Relaxed structures: C12H12Br2Cl2CuN2

Biaxial strain was applied to C12H12Br2Cl2CuN2 in the (001) plane. Positive strain is tensile. The atoms and the rest of the lattice relaxed, so that the only stress is the imposed one.

C12H12Br2Cl2CuN2 (P-1), spin-polarized, relaxed in HSE06+D3 (VASP):
{"group": "P-1", "cell": {"a": 6.167, "b": 7.397, "c": 9.536, "alpha": 75.45, "beta": 88.66, "gamma": 65.6}, "sites": [["Br", "2i", 0.3705, 0.2246, 0.6253], ["C", "2i", 0.0505, 0.8855, 0.7461], ["C", "2i", 0.0824, 0.7728, 0.6459], ["C", "2i", 0.0939, 0.136, 0.1433], ["C", "2i", 0.16, 0.3746, 0.2393], ["C", "2i", 0.2035, 0.2689, 0.1322], ["C", "2i", 0.3619, 0.2933, 0.0156], ["Cl", "2i", 0.285, 0.5425, 0.2391], ["Cu", "1g", 0, 0.5, 0.5], ["H", "2i", 0.1249, 0.0478, 0.0639], ["H", "2i", 0.1362, 0.9895, 0.7348], ["H", "2i", 0.1954, 0.7818, 0.5581], ["H", "2i", 0.3157, 0.4551, 0.963], ["H", "2i", 0.3501, 0.2201, 0.932], ["H", "2i", 0.4523, 0.7748, 0.9386], ["N", "2i", 0.0243, 0.3536, 0.3468]]}

C12H12Br2Cl2CuN2 (P-1), spin-polarized, relaxed in rVV10 (our DFT code):
{"group": "P-1", "cell": {"a": 6.104, "b": 7.278, "c": 9.49, "alpha": 75.37, "beta": 89.12, "gamma": 65.37}, "sites": [["Br", "2i", 0.3944, 0.2163, 0.6241], ["C", "2i", 0.0564, 0.8896, 0.7494], ["C", "2i", 0.089, 0.7751, 0.6475], ["C", "2i", 0.0904, 0.1322, 0.1393], ["C", "2i", 0.1576, 0.3762, 0.2369], ["C", "2i", 0.2017, 0.2683, 0.1286], ["C", "2i", 0.3634, 0.2924, 0.0118], ["Cl", "2i", 0.2865, 0.5493, 0.2383], ["Cu", "1g", 0, 0.5, 0.5], ["H", "2i", 0.1225, 0.0418, 0.0593], ["H", "2i", 0.1435, 0.9957, 0.7385], ["H", "2i", 0.204, 0.7838, 0.5591], ["H", "2i", 0.3181, 0.4582, 0.9589], ["H", "2i", 0.3511, 0.2182, 0.9267], ["H", "2i", 0.447, 0.7796, 0.9405], ["N", "2i", 0.0202, 0.3543, 0.3459]]}

C12H12Br2Cl2CuN2 (P-1), -1.5% biaxial strain in the (001) plane, spin-polarized, relaxed in HSE06+D3 (VASP):
{"group": "P-1", "cell": {"a": 6.093, "b": 7.256, "c": 9.618, "alpha": 76.77, "beta": 88.59, "gamma": 65.29}, "sites": [["Br", "2i", 0.375, 0.2234, 0.6218], ["C", "2i", 0.0492, 0.8916, 0.7506], ["C", "2i", 0.0796, 0.7789, 0.6484], ["C", "2i", 0.0943, 0.132, 0.139], ["C", "2i", 0.1632, 0.3721, 0.2392], ["C", "2i", 0.2048, 0.2669, 0.1301], ["C", "2i", 0.3616, 0.2939, 0.0133], ["Cl", "2i", 0.2895, 0.542, 0.242], ["Cu", "1g", 0, 0.5, 0.5], ["H", "2i", 0.1241, 0.0441, 0.0579], ["H", "2i", 0.1357, 0.9971, 0.7409], ["H", "2i", 0.1926, 0.7889, 0.5608], ["H", "2i", 0.3133, 0.4586, 0.9652], ["H", "2i", 0.3474, 0.2213, 0.9285], ["H", "2i", 0.4489, 0.7756, 0.9443], ["N", "2i", 0.028, 0.3494, 0.3464]]}

C12H12Br2Cl2CuN2 (P-1), -1.5% biaxial strain in the (001) plane, spin-polarized, relaxed in rVV10 (our DFT code):
{"group": "P-1", "cell": {"a": 6.015, "b": 7.16, "c": 9.599, "alpha": 76.49, "beta": 88.94, "gamma": 65.24}, "sites": [["Br", "2i", 0.4005, 0.216, 0.6185], ["C", "2i", 0.0583, 0.8966, 0.7492], ["C", "2i", 0.0883, 0.1256, 0.1396], ["C", "2i", 0.0895, 0.7804, 0.6471], ["C", "2i", 0.1584, 0.3732, 0.2374], ["C", "2i", 0.2005, 0.2641, 0.1287], ["C", "2i", 0.3609, 0.2892, 0.0111], ["Cl", "2i", 0.2888, 0.5491, 0.2392], ["Cu", "1g", 0, 0.5, 0.5], ["H", "2i", 0.12, 0.0332, 0.0597], ["H", "2i", 0.1465, 0.0042, 0.7385], ["H", "2i", 0.2048, 0.789, 0.5589], ["H", "2i", 0.3163, 0.4569, 0.9627], ["H", "2i", 0.343, 0.217, 0.9255], ["H", "2i", 0.4451, 0.786, 0.9456], ["N", "2i", 0.0213, 0.3509, 0.3464]]}

C12H12Br2Cl2CuN2 (P-1), -1.5% biaxial strain in the (001) plane, spin-polarized, relaxed in r2SCAN+D3(BJ) (our DFT code):
{"group": "P-1", "cell": {"a": 6.083, "b": 7.164, "c": 9.526, "alpha": 102.95, "beta": 91.17, "gamma": 114.98}, "sites": [["Br", "2i", 0.3983, 0.7822, 0.6223], ["C", "2i", 0.0601, 0.1085, 0.7519], ["C", "2i", 0.1408, 0.2221, 0.6489], ["C", "2i", 0.2293, 0.1326, 0.8626], ["C", "2i", 0.3373, 0.7032, 0.0128], ["C", "2i", 0.4623, 0.624, 0.2384], ["C", "2i", 0.4758, 0.2697, 0.8712], ["Cl", "2i", 0.1628, 0.4503, 0.2421], ["Cu", "1h", 0.5, 0.5, 0.5], ["H", "2i", 0.017, 0.2121, 0.561], ["H", "2i", 0.1324, 0.9984, 0.2574], ["H", "2i", 0.1724, 0.0432, 0.9437], ["H", "2i", 0.2151, 0.7697, 0.0593], ["H", "2i", 0.2224, 0.5356, 0.9607], ["H", "2i", 0.4221, 0.7815, 0.9293], ["N", "2i", 0.3781, 0.3524, 0.6538]]}

C12H12Br2Cl2CuN2 (P-1), +1.5% biaxial strain in the (001) plane, spin-polarized, relaxed in HSE06+D3 (VASP):
{"group": "P-1", "cell": {"a": 6.28, "b": 7.476, "c": 9.504, "alpha": 73.88, "beta": 88.26, "gamma": 65.28}, "sites": [["Br", "2i", 0.3668, 0.2231, 0.6286], ["C", "2i", 0.0527, 0.8779, 0.7422], ["C", "2i", 0.0839, 0.7662, 0.6436], ["C", "2i", 0.0919, 0.1414, 0.1471], ["C", "2i", 0.1589, 0.3766, 0.2398], ["C", "2i", 0.2021, 0.2714, 0.1343], ["C", "2i", 0.3614, 0.2926, 0.0179], ["Cl", "2i", 0.2836, 0.5417, 0.237], ["Cu", "1g", 0, 0.5, 0.5], ["H", "2i", 0.1222, 0.0539, 0.0688], ["H", "2i", 0.1389, 0.9795, 0.7299], ["H", "2i", 0.1968, 0.7735, 0.5557], ["H", "2i", 0.3216, 0.4536, 0.9638], ["H", "2i", 0.3471, 0.2233, 0.9338], ["H", "2i", 0.4558, 0.7822, 0.9338], ["N", "2i", 0.0234, 0.3572, 0.3476]]}

C12H12Br2Cl2CuN2 (P-1), +1.5% biaxial strain in the (001) plane, spin-polarized, relaxed in rVV10 (our DFT code):
{"group": "P-1", "cell": {"a": 6.199, "b": 7.378, "c": 9.432, "alpha": 73.94, "beta": 88.91, "gamma": 65.25}, "sites": [["Br", "2i", 0.3929, 0.2172, 0.6262], ["C", "2i", 0.0602, 0.8828, 0.7444], ["C", "2i", 0.0868, 0.136, 0.1439], ["C", "2i", 0.0923, 0.7683, 0.6445], ["C", "2i", 0.1548, 0.3776, 0.2369], ["C", "2i", 0.1986, 0.2694, 0.1306], ["C", "2i", 0.361, 0.2898, 0.0135], ["Cl", "2i", 0.2831, 0.5485, 0.2344], ["Cu", "1g", 0, 0.5, 0.5], ["H", "2i", 0.1181, 0.0457, 0.0654], ["H", "2i", 0.148, 0.9865, 0.7318], ["H", "2i", 0.2073, 0.7747, 0.556], ["H", "2i", 0.3204, 0.454, 0.9578], ["H", "2i", 0.3477, 0.2175, 0.9289], ["H", "2i", 0.4523, 0.7859, 0.9359], ["N", "2i", 0.0176, 0.3582, 0.3466]]}

C12H12Br2Cl2CuN2 (P-1), +1.5% biaxial strain in the (001) plane, spin-polarized, relaxed in r2SCAN+D3(BJ) (our DFT code):
{"group": "P-1", "cell": {"a": 6.269, "b": 7.384, "c": 9.412, "alpha": 105.53, "beta": 91.53, "gamma": 114.98}, "sites": [["Br", "2i", 0.4043, 0.7816, 0.6283], ["C", "2i", 0.0691, 0.1224, 0.7426], ["C", "2i", 0.149, 0.2354, 0.6434], ["C", "2i", 0.2342, 0.1418, 0.8539], ["C", "2i", 0.3418, 0.7047, 0.0165], ["C", "2i", 0.463, 0.6193, 0.2386], ["C", "2i", 0.4758, 0.2742, 0.8673], ["Cl", "2i", 0.1696, 0.4503, 0.2357], ["Cu", "1h", 0.5, 0.5, 0.5], ["H", "2i", 0.0287, 0.2286, 0.5551], ["H", "2i", 0.1194, 0.9806, 0.2699], ["H", "2i", 0.1776, 0.0528, 0.932], ["H", "2i", 0.2213, 0.5405, 0.9586], ["H", "2i", 0.2318, 0.7776, 0.0684], ["H", "2i", 0.4246, 0.779, 0.9339], ["N", "2i", 0.3814, 0.3607, 0.6525]]}

C12H12Br2Cl2CuN2 (P-1), +3% biaxial strain in the (001) plane, spin-polarized, relaxed in HSE06+D3 (VASP):
{"group": "P-1", "cell": {"a": 6.373, "b": 7.587, "c": 9.468, "alpha": 72.49, "beta": 87.92, "gamma": 65.27}, "sites": [["Br", "2i", 0.3611, 0.2222, 0.6323], ["C", "2i", 0.055, 0.8707, 0.7383], ["C", "2i", 0.0859, 0.76, 0.6412], ["C", "2i", 0.0901, 0.1465, 0.151], ["C", "2i", 0.1575, 0.3783, 0.2404], ["C", "2i", 0.2009, 0.2737, 0.1365], ["C", "2i", 0.3605, 0.2928, 0.02], ["Cl", "2i", 0.2824, 0.5405, 0.2351], ["Cu", "1g", 0, 0.5, 0.5], ["H", "2i", 0.1201, 0.0599, 0.0739], ["H", "2i", 0.1418, 0.9699, 0.7249], ["H", "2i", 0.1989, 0.7659, 0.5532], ["H", "2i", 0.3237, 0.4522, 0.963], ["H", "2i", 0.3465, 0.2246, 0.9367], ["H", "2i", 0.4597, 0.7837, 0.9294], ["N", "2i", 0.0218, 0.3607, 0.3485]]}

C12H12Br2Cl2CuN2 (P-1), +3% biaxial strain in the (001) plane, spin-polarized, relaxed in rVV10 (our DFT code):
{"group": "P-1", "cell": {"a": 6.29, "b": 7.488, "c": 9.392, "alpha": 72.41, "beta": 88.55, "gamma": 65.24}, "sites": [["Br", "2i", 0.3881, 0.2165, 0.6299], ["C", "2i", 0.0625, 0.8749, 0.7403], ["C", "2i", 0.0854, 0.1418, 0.1479], ["C", "2i", 0.0943, 0.7617, 0.6421], ["C", "2i", 0.1538, 0.3797, 0.2375], ["C", "2i", 0.198, 0.2721, 0.133], ["C", "2i", 0.3611, 0.2903, 0.0161], ["Cl", "2i", 0.282, 0.5478, 0.2321], ["Cu", "1g", 0, 0.5, 0.5], ["H", "2i", 0.1163, 0.0524, 0.0707], ["H", "2i", 0.1509, 0.9761, 0.7267], ["H", "2i", 0.2093, 0.7668, 0.5535], ["H", "2i", 0.3229, 0.4531, 0.9566], ["H", "2i", 0.3491, 0.2183, 0.9327], ["H", "2i", 0.4556, 0.7862, 0.9306], ["N", "2i", 0.0162, 0.3619, 0.3474]]}

C12H12Br2Cl2CuN2 (P-1), +3% biaxial strain in the (001) plane, spin-polarized, relaxed in r2SCAN+D3(BJ) (our DFT code):
{"group": "P-1", "cell": {"a": 6.361, "b": 7.493, "c": 9.383, "alpha": 106.59, "beta": 91.88, "gamma": 114.96}, "sites": [["Br", "2i", 0.4096, 0.782, 0.6315], ["C", "2i", 0.0732, 0.1295, 0.738], ["C", "2i", 0.1529, 0.2417, 0.6407], ["C", "2i", 0.2363, 0.1465, 0.8494], ["C", "2i", 0.3442, 0.7053, 0.0189], ["C", "2i", 0.4632, 0.618, 0.2393], ["C", "2i", 0.4757, 0.2759, 0.8648], ["Cl", "2i", 0.1724, 0.452, 0.2335], ["Cu", "1h", 0.5, 0.5, 0.5], ["H", "2i", 0.0342, 0.2366, 0.5523], ["H", "2i", 0.1136, 0.971, 0.2758], ["H", "2i", 0.1797, 0.0581, 0.9261], ["H", "2i", 0.2225, 0.5427, 0.9579], ["H", "2i", 0.2386, 0.7796, 0.0729], ["H", "2i", 0.4261, 0.7788, 0.9373], ["N", "2i", 0.383, 0.3641, 0.6516]]}

C12H12Br2Cl2CuN2 (P-1), +3% biaxial strain in the (001) plane, other dimensions held, spin-polarized, relaxed in HSE06+D3 (VASP):
{"group": "P-1", "cell": {"a": 6.373, "b": 7.588, "c": 9.544, "alpha": 75.18, "beta": 88.42, "gamma": 65.32}, "sites": [["Br", "2i", 0.3516, 0.224, 0.632], ["C", "2i", 0.0422, 0.8762, 0.746], ["C", "2i", 0.0751, 0.7658, 0.6463], ["C", "2i", 0.1001, 0.1435, 0.1444], ["C", "2i", 0.1635, 0.3753, 0.2411], ["C", "2i", 0.2074, 0.272, 0.1343], ["C", "2i", 0.3638, 0.2944, 0.0189], ["Cl", "2i", 0.2874, 0.5364, 0.2422], ["Cu", "1g", 0, 0.5, 0.5], ["H", "2i", 0.1257, 0.977, 0.7355], ["H", "2i", 0.1311, 0.0577, 0.065], ["H", "2i", 0.1863, 0.7736, 0.5591], ["H", "2i", 0.3206, 0.4525, 0.9665], ["H", "2i", 0.3529, 0.2238, 0.935], ["H", "2i", 0.4564, 0.7745, 0.934], ["N", "2i", 0.0288, 0.3566, 0.3472]]}

C12H12Br2Cl2CuN2 (P-1), +3% biaxial strain in the (001) plane, other dimensions held, spin-polarized, relaxed in rVV10 (our DFT code):
{"group": "P-1", "cell": {"a": 6.291, "b": 7.488, "c": 9.511, "alpha": 74.99, "beta": 89.02, "gamma": 65.28}, "sites": [["Br", "2i", 0.3815, 0.2193, 0.6291], ["C", "2i", 0.056, 0.8799, 0.7444], ["C", "2i", 0.0869, 0.7668, 0.6444], ["C", "2i", 0.0887, 0.1378, 0.1448], ["C", "2i", 0.1577, 0.3749, 0.2395], ["C", "2i", 0.1998, 0.2681, 0.1329], ["C", "2i", 0.3589, 0.2879, 0.0165], ["Cl", "2i", 0.2869, 0.541, 0.2389], ["Cu", "1g", 0, 0.5, 0.5], ["H", "2i", 0.1185, 0.0489, 0.0659], ["H", "2i", 0.143, 0.9814, 0.733], ["H", "2i", 0.1999, 0.7723, 0.5566], ["H", "2i", 0.3185, 0.4488, 0.9628], ["H", "2i", 0.3449, 0.2164, 0.9321], ["H", "2i", 0.4568, 0.7856, 0.9349], ["N", "2i", 0.0219, 0.3572, 0.3478]]}

C12H12Br2Cl2CuN2 (P-1), +3% biaxial strain in the (001) plane, other dimensions held, spin-polarized, relaxed in r2SCAN+D3(BJ) (our DFT code):
{"group": "P-1", "cell": {"a": 6.362, "b": 7.496, "c": 9.462, "alpha": 104.54, "beta": 91.19, "gamma": 115.0}, "sites": [["Br", "2i", 0.4194, 0.7816, 0.6328], ["C", "2i", 0.0821, 0.1241, 0.7467], ["C", "2i", 0.1588, 0.2353, 0.6463], ["C", "2i", 0.2457, 0.1446, 0.8566], ["C", "2i", 0.3365, 0.7015, 0.0184], ["C", "2i", 0.4591, 0.6204, 0.2404], ["C", "2i", 0.4826, 0.2753, 0.8668], ["Cl", "2i", 0.1708, 0.4555, 0.2419], ["Cu", "1h", 0.5, 0.5, 0.5], ["H", "2i", 0.0396, 0.2274, 0.5589], ["H", "2i", 0.1027, 0.9781, 0.2636], ["H", "2i", 0.1915, 0.0576, 0.936], ["H", "2i", 0.2199, 0.7636, 0.0695], ["H", "2i", 0.2264, 0.5404, 0.9599], ["H", "2i", 0.4166, 0.7806, 0.9376], ["N", "2i", 0.3865, 0.3598, 0.6528]]}
